Magnetic moments of Gd2Pd9Ge3 (C2/c)

The starting structure is that of Ho2Pt9Ge3 (C2/c), with Ho replaced by Gd, and Pt replaced by Pd.

Method
VASP relaxed the atoms and the lattice in PBE+U, with PBE PAW potentials (Ge_d, Pd, Gd), a 520 eV cutoff, Gaussian smearing of 0.1 eV, U = 6 eV on Gd f and 4×4×3 k-points along the computed cell's own vectors. The spins are collinear and spin–orbit coupling is left out, so no moment has an orbital part. An atom's moment is the part within a sphere round it, so the atoms' moments needn't add up to the cell's. In a test, a search of spin orders like the one below ended with antiparallel spins for three in four known antiferromagnets, and with parallel ones for seven in eight ferromagnets.

Computing times, on virtual CPUs of a shared server
Method | k-points | Work | Runs | Total CPU time
PBE+U (VASP) | 4×4×3 | 1 cell of 28 atoms, relaxed | 4 | 22 h
A total includes any relaxation, mostly from another method's geometry, and further runs for band edges, spin states, other properties or references, whose cells and meshes can differ.

The PBE+U formation energy is against the pure elements, each relaxed by the same method, and has no fitted corrections. In a test on known compounds, such values lay typically 0.05 eV per atom from measured enthalpies, and over 0.18 in one case of ten. It doesn't show whether the crystal is stable against other compounds.

Structure
The crystal is monoclinic (C2/c). Its 28-atom cell in POSCAR format:
Gd2Pd9Ge3
1.0
6.7675 -3.8986 0.0253
6.7675 3.8986 0.0253
-4.5306 0 9.0682
Ge Pd Gd
6 18 4
Direct
0.3487 0.8239 0.9999
0.1761 0.6513 0.5001
0.6513 0.1761 0.0001
0 0.5 0
0.8239 0.3487 0.4999
0.5 0 0.5
0.5172 0.3682 0.5798
0.6318 0.4828 0.9202
0.1392 0.3152 0.4251
0.1312 0.8688 0.75
0.4828 0.6318 0.4202
0.3152 0.1392 0.9251
0.0778 0.712 0.2529
0.0126 0.1904 0.0483
0.712 0.0778 0.7529
0.8608 0.6848 0.5749
0.1904 0.0126 0.5483
0.6848 0.8608 0.0749
0.8688 0.1312 0.25
0.9874 0.8096 0.9517
0.9222 0.288 0.7471
0.3682 0.5172 0.0798
0.8096 0.9874 0.4517
0.288 0.9222 0.2471
0.5854 0.7567 0.7492
0.4146 0.2433 0.2508
0.2433 0.4146 0.7508
0.7567 0.5854 0.2492

Spin moments in μB, in the same order of atoms:
PBE+U: 0.00 0.00 0.00 0.00 0.00 0.00 0.00 0.00 0.00 0.00 0.00 0.00 0.00 −0.01 0.00 0.00 −0.01 0.00 0.00 −0.01 0.00 0.00 −0.01 0.00 6.90 6.90 6.90 6.90

Results
Net spin moment of the 28-atom cell: PBE+U gives 28.77 μB
Formation energy: PBE+U gives −0.718 eV/atom
Volume: PBE+U gives 17.12 Å³ per atom

In PBE+U the state given has parallel spins, and no gap or one of under 0.1 eV. Its spins started with sizes of 7 μB on Gd. The crystal was first relaxed from a start with parallel spins, and two other patterns of signs were then tried at that geometry. The first state is the one given. The nearest other had antiparallel spins that cancel, and lay within 1 meV per atom of Gd of it, above or below. So small a difference leaves the true order open. The relaxation kept the symmetry of the atoms and their starting spins. Any distortions of under 0.02 Å were then averaged out.